Relaxed structures: Lu2Te3

Films of Lu2Te3 were cut with (001), (010) or (100) faces. Each has the bulk's composition, and bare surfaces. The in-plane lattice was held at the bulk's, and all atoms relaxed.

The (010) surface of Lu2Te3 (Fddd), 11.9 Å film, relaxed in HSE06:
40
Lattice="13.5529 -0.0104 0 -2.73 8.1679 0 0 0 21.9615" pbc="T T F"
Te 8.763 0.503 5.97
Te 2.06 7.655 5.97
Te -0.619 1.968 6.336
Te 11.442 6.19 6.336
Te 3.52 3.339 6.413
Te 7.303 4.819 6.413
Lu 2.041 0.609 6.605
Lu 8.782 7.549 6.605
Lu 6.244 1.952 6.66
Lu 4.579 6.206 6.66
Lu -0.688 2.063 9.297
Lu 11.511 6.095 9.297
Te 2.025 0.685 9.534
Lu 3.394 3.4 9.472
Te 10.153 3.409 9.457
Te 0.67 4.749 9.457
Lu 7.429 4.758 9.472
Te 8.798 7.473 9.534
Te 6.103 2.035 9.574
Te 4.72 6.123 9.574
Te 8.801 0.68 12.428
Te -0.673 2.04 12.388
Te 11.496 6.118 12.388
Te 2.022 7.478 12.428
Te 3.376 3.414 12.504
Lu 10.17 3.395 12.489
Te 7.447 4.744 12.504
Lu 0.653 4.763 12.489
Lu 6.089 2.058 12.665
Lu 4.734 6.1 12.665
Lu -0.533 1.957 15.301
Lu 11.356 6.201 15.301
Lu 8.817 0.604 15.356
Lu 2.006 7.554 15.356
Te 10.296 3.333 15.549
Te 0.527 4.824 15.549
Te 6.158 1.962 15.626
Te 4.665 6.195 15.626
Te 1.986 0.508 15.992
Te 8.837 7.649 15.992

The (010) surface of Lu2Te3 (Fddd), 11.9 Å film, relaxed in PBEsol:
40
Lattice="13.2901 0 0 -2.6709 7.9912 0 0 0 21.9615" pbc="T T F"
Te 8.614 0.561 6.087
Te 2.005 7.43 6.087
Te -0.612 1.966 6.404
Te 11.231 6.025 6.404
Te 3.409 3.29 6.486
Te 7.211 4.701 6.486
Lu 1.998 0.594 6.695
Lu 6.085 1.913 6.737
Lu 4.535 6.078 6.737
Lu 8.621 7.397 6.695
Lu -0.654 2.031 9.328
Lu 11.273 5.961 9.328
Lu 3.335 3.333 9.512
Te 9.94 3.3 9.451
Te 0.68 4.692 9.451
Lu 7.285 4.658 9.512
Te 2.018 0.65 9.595
Te 6 1.949 9.609
Te 4.619 6.042 9.609
Te 8.601 7.341 9.595
Te 8.663 0.65 12.367
Te -0.645 1.949 12.352
Lu 9.98 3.333 12.45
Lu 0.64 4.658 12.45
Te 11.264 6.042 12.352
Te 1.956 7.341 12.367
Te 3.295 3.3 12.51
Te 7.325 4.692 12.51
Lu 5.992 2.031 12.633
Lu 4.628 5.961 12.633
Lu -0.56 1.913 15.225
Lu 11.18 6.078 15.225
Lu 8.643 0.594 15.267
Lu 1.976 7.397 15.267
Te 10.054 3.29 15.475
Te 0.566 4.701 15.475
Te 6.033 1.966 15.557
Te 4.586 6.025 15.557
Te 1.969 0.561 15.875
Te 8.65 7.43 15.875

The (010) surface of Lu2Te3 (Fddd), 11.9 Å film, relaxed in r2SCAN:
40
Lattice="13.5246 -0.0069 0 -2.7221 8.1445 0 0 0 21.9615" pbc="T T F"
Te 8.749 0.525 6.018
Te 2.053 7.613 6.018
Te -0.621 1.961 6.349
Te 11.424 6.176 6.349
Te 3.502 3.338 6.421
Te 7.3 4.8 6.421
Lu 2.038 0.612 6.617
Lu 8.764 7.525 6.617
Lu 6.216 1.946 6.676
Lu 4.586 6.192 6.676
Lu -0.689 2.058 9.301
Lu -2.034 6.087 9.301
Te 2.022 0.683 9.533
Lu 3.383 3.392 9.475
Te 10.132 3.4 9.458
Te 0.67 4.737 9.458
Lu 7.419 4.745 9.475
Te 8.781 7.454 9.533
Te 6.089 2.03 9.577
Te 4.713 6.107 9.577
Te 8.784 0.68 12.428
Te -0.673 2.034 12.385
Te 11.475 6.104 12.385
Te 2.018 7.458 12.428
Te 3.37 3.404 12.503
Lu 10.145 3.389 12.486
Lu 0.657 4.749 12.486
Te 7.432 4.734 12.503
Lu 6.074 2.054 12.661
Lu 4.729 6.083 12.661
Lu 8.801 0.609 15.344
Lu -0.546 1.949 15.285
Lu 11.348 6.188 15.285
Lu 2.002 7.529 15.344
Te 10.265 3.335 15.54
Te 0.538 4.803 15.54
Te 6.141 1.958 15.613
Te 4.661 6.18 15.613
Te 1.987 0.529 15.943
Te 8.816 7.609 15.943

The (100) surface of Lu2Te3 (Fddd), 8.4 Å film, relaxed in HSE06:
40
Lattice="12.1302 0 0 -6.0651 12.8507 0 0 0 19.4241" pbc="T T F"
Te -3.033 6.425 5.969
Te 9.502 1.834 6.069
Te -3.437 11.016 6.069
Te 2.769 2.347 6.376
Te 3.033 6.425 6.381
Te 3.296 10.504 6.376
Lu 6.372 6.317 6.86
Lu -0.307 6.533 6.86
Lu -0.045 2.115 7.097
Lu 6.11 10.736 7.097
Lu 3.075 0.036 8.213
Lu 2.99 12.815 8.213
Te 6.065 0 8.598
Lu 3.019 4.359 8.562
Lu 3.046 8.491 8.562
Te 6.043 4.26 8.772
Te -0.028 4.444 8.837
Te 6.093 8.407 8.837
Te 0.022 8.591 8.772
Te 0 0 9.068
Te -3.033 6.425 10.356
Te 9.126 1.981 10.587
Te -3.061 10.869 10.587
Te 3.055 2.165 10.652
Te 3.011 10.685 10.652
Te 3.033 6.425 10.826
Lu 6.078 2.066 10.863
Lu -0.013 10.785 10.863
Lu 6.022 6.389 11.211
Lu 0.043 6.461 11.211
Lu 9.143 4.311 12.327
Lu -3.077 8.54 12.327
Lu 2.726 0.108 12.565
Lu 3.339 12.743 12.565
Te 6.065 0 13.043
Te 6.328 4.079 13.048
Te -0.263 8.772 13.048
Te -0.404 4.591 13.355
Te 6.469 8.26 13.355
Te 0 0 13.455

The (100) surface of Lu2Te3 (Fddd), 8.4 Å film, relaxed in PBEsol:
40
Lattice="11.9049 0 0 -5.9525 12.6047 0 0 0 19.4241" pbc="T T F"
Te 9.309 1.836 6.153
Te -2.976 6.302 6.155
Te -3.356 10.768 6.153
Te 2.785 2.303 6.417
Te 2.976 6.302 6.43
Te 3.167 10.301 6.417
Lu -0.225 6.341 6.892
Lu 6.178 6.263 6.892
Lu -0.001 2.044 7.12
Lu 5.953 10.561 7.12
Lu 3.012 0.032 8.273
Lu 2.94 12.573 8.273
Te 5.952 0 8.57
Lu 2.981 4.262 8.609
Lu 2.972 8.343 8.609
Te 5.972 4.178 8.755
Te -0.02 8.427 8.755
Te -0.036 4.299 8.891
Te 5.988 8.305 8.891
Te 0 0 9.126
Te -2.976 6.302 10.298
Te 8.964 2.003 10.534
Te -3.012 10.602 10.534
Te 2.956 2.124 10.669
Te 2.996 10.48 10.669
Lu 5.948 2.04 10.815
Lu 0.004 10.565 10.815
Te 2.976 6.302 10.854
Lu 0.036 6.334 11.151
Lu 5.917 6.27 11.151
Lu 8.929 4.258 12.304
Lu -2.977 8.346 12.304
Lu 2.751 0.039 12.532
Lu 3.202 12.566 12.532
Te 5.952 0 12.994
Te 6.144 3.999 13.007
Te -0.191 8.606 13.007
Te 0 0 13.269
Te -0.38 4.466 13.271
Te 6.332 8.139 13.271

The (100) surface of Lu2Te3 (Fddd), 8.4 Å film, relaxed in r2SCAN:
40
Lattice="12.1005 0 0 -6.0502 12.8249 0 0 0 19.4241" pbc="T T F"
Te -3.025 6.412 6.026
Te 9.454 1.866 6.108
Te -3.404 10.959 6.108
Te 2.764 2.33 6.387
Te 3.025 6.412 6.395
Te 3.286 10.495 6.387
Lu 6.336 6.313 6.864
Lu -0.286 6.512 6.864
Lu -0.048 2.121 7.097
Lu 6.098 10.704 7.097
Lu 3.067 0.03 8.226
Lu 2.983 12.795 8.226
Te 6.05 0 8.594
Lu 3.016 4.341 8.57
Lu 3.035 8.484 8.57
Te 6.033 4.245 8.758
Te -0.025 4.429 8.839
Te 6.075 8.396 8.839
Te 0.017 8.58 8.758
Te 0 0 9.043
Te -3.025 6.412 10.381
Te 9.1 1.983 10.585
Te -3.05 10.841 10.585
Te 3.042 2.167 10.666
Te 3.008 10.658 10.666
Te 3.025 6.412 10.83
Lu 6.06 2.071 10.854
Lu -0.009 10.754 10.854
Lu 0.042 6.442 11.198
Lu 6.008 6.383 11.198
Lu 9.123 4.292 12.327
Lu -3.073 8.533 12.327
Lu 2.739 0.1 12.56
Lu 3.311 12.725 12.56
Te 6.05 0 13.029
Te 6.311 4.083 13.038
Te -0.261 8.742 13.038
Te -0.379 4.546 13.316
Te 6.429 8.279 13.316
Te 0 0 13.398
